Orthorhombic Sc3FeAg2 from first principles

This crystal was built from Sc3CoAg2 (Cmmm) by replacing Co by Fe.

Method
The geometry is from r2SCAN (our DFT code, 500 eV cutoff) under symmetry constraints. Values from the hybrid HSE06 (our DFT code), PBEsol (our DFT code) and the machine-learned potential SevenNet-0 follow a separate relaxation.

Computing times, on virtual CPUs of a shared AMD EPYC server
Method | k-points | One run
r2SCAN (our DFT code) | 7×7×5 | 1.7 min on 1 CPU
r2SCAN (VASP) | 7×7×5 | not given
PBEsol (our DFT code) | 7×7×5 | 59 s on 1 CPU
r2SCAN (our DFT code, second run) | 7×7×5 | 60 s on 1 CPU
HSE06 (our DFT code) | 7×7×5 | 1.8 min on 12 CPUs
SevenNet-0 | n/a | under 1 s on 1 CPU
One run is the wall time to compute the 12-atom cell from scratch, at fixed geometry with those k-points, plus any analysis of its bands, orbitals and charges, which differs between methods.

The properties listed below are for a state with no moment on Fe. HSE06 tends to make a metal's bands too wide and its moments too large, so a GGA is often nearer to measurement. The density of states is a broadened average over interpolated bands, and can be 20% or more from the value at the Fermi level itself. The k-mesh alone can make changes of about 3% in the density of states, so its trend here is hardly resolved.

Structure
data_Sc3FeAg2
_symmetry_space_group_name_H-M 'Cmmm'
_symmetry_Int_Tables_number 65
_cell_length_a 4.641
_cell_length_b 13.82
_cell_length_c 6.813
_cell_angle_alpha 90
_cell_angle_beta 90
_cell_angle_gamma 90
loop_
_atom_site_label
_atom_site_fract_x
_atom_site_fract_y
_atom_site_fract_z
Sc1 0 0 0.2312
Sc2 0 0.3257 0.2236
Fe1 0 0.1667 0
Ag1 0 0.5 0
Ag2 0 0.5 0.5
Ag3 0 0.164 0.5

Stability
At 0 K, SevenNet-0 finds it unstable, with imaginary vibration at the zone centre (down to 44i cm⁻¹).

Properties
Method | Formation energy (eV/atom) | Volume per atom (Å³) | Density of states within 0.4 eV of E_F (states/eV per atom)
r2SCAN | −0.129 | 18.21 | 0.71
HSE06 | −0.043 | 18.46 | 0.56
PBEsol | −0.236 | 17.66 | 0.78
SevenNet-0 | −0.267 | 18.67 | n/a

It has no band gap in r2SCAN. It has none in HSE06 either.